Computed properties of Zr2CoAs2 (P63/mmc)

This crystal was built from Zr2NiAs2 (P63/mmc) by replacing Ni by Co.

r2SCAN: meta-GGA DFT (our DFT code), gave the structure
HSE06: hybrid DFT (our DFT code), relaxed for itself
PBEsol: plane-wave DFT (our DFT code), relaxed for itself

Computing times, on virtual CPUs of a shared AMD EPYC server
Method | k-points | One run
r2SCAN (our DFT code) | 9×9×3 | 76 s on 1 CPU
PBEsol (our DFT code) | 9×9×3 | 45 s on 1 CPU
MS-PBEl (VASP) | 9×9×3 | not given
r2SCAN (our DFT code, second run) | 9×9×3 | 62 s on 2 CPUs
HSE06 (our DFT code) | 9×9×3 | 40 s on 16 CPUs
PBEsol+DMFT (w2dynamics) | 10×10×4 | not given
One run is the wall time to compute the 10-atom cell from scratch, at fixed geometry with those k-points, plus any analysis of its bands, orbitals and charges, which differs between methods. DMFT's k-points and times are for primitive cells, which can have fewer atoms, and one run covers its bands and all the iterations of its loop.

A machine-learned potential finds that this structure, once disturbed, distorts and gains at least 37 meV per atom. r2SCAN tends to overstate a metal's moments. HSE06 tends to make a metal's bands too wide and its moments too large, so a GGA is often nearer to measurement. The density of states is a broadened average over interpolated bands, and can be 20% or more from the value at the Fermi level itself. Bulk Zr2CoAs2 was computed with parallel spins. At its relaxed geometry under PBEsol, one antiparallel start ends within 15 meV per magnetic atom, so the true order is left open. That test may not hold for r2SCAN, which finds much larger moments.

data_Zr2CoAs2
_symmetry_space_group_name_H-M 'P63/mmc'
_symmetry_Int_Tables_number 194
_cell_length_a 3.995
_cell_length_b 3.995
_cell_length_c 12.606
_cell_angle_alpha 90
_cell_angle_beta 90
_cell_angle_gamma 120
loop_
_atom_site_label
_atom_site_fract_x
_atom_site_fract_y
_atom_site_fract_z
Co1 0 0 0.25
As1 0 0 0
As2 0.3333 0.6667 0.25
Zr1 0.6667 0.3333 0.116

Property | r2SCAN | HSE06 | PBEsol
Formation energy (eV/atom) | −1.037 | −1.090 | −1.016
Spin moment per atom (μB) | 0.18 | 0.20 | 0.11
Volume per atom (Å³) | 17.42 | 17.28 | 16.87
Bulk modulus (GPa) | 143 | 147 | 151
Density of states at E_F (states/eV per atom) | 0.26 | 0.16 | 0.51
Shear modulus (GPa) | 76 | 83 | 72

It has no band gap in r2SCAN, and the states at the Fermi level are mainly Zr d and Co d. It has none in HSE06 either. Dynamical mean-field theory (PBEsol+DMFT in w2dynamics; U = 7.3 eV and J = 0.88 eV on Co d; a static U of 2 eV on As p) describes the paramagnet at 600 K. Such results depend on U and J, and some true Mott insulators stay metals. The paramagnet is a metal whose quasiparticles are damped, so its mass enhancement is rough. It has a mass enhancement of 1.9 and no large unscreened d moment.

At 0 K, PBEsol finds it unstable, with imaginary vibration at the zone centre (down to 143i cm⁻¹), though HSE06 finds no imaginary vibration at the zone centre.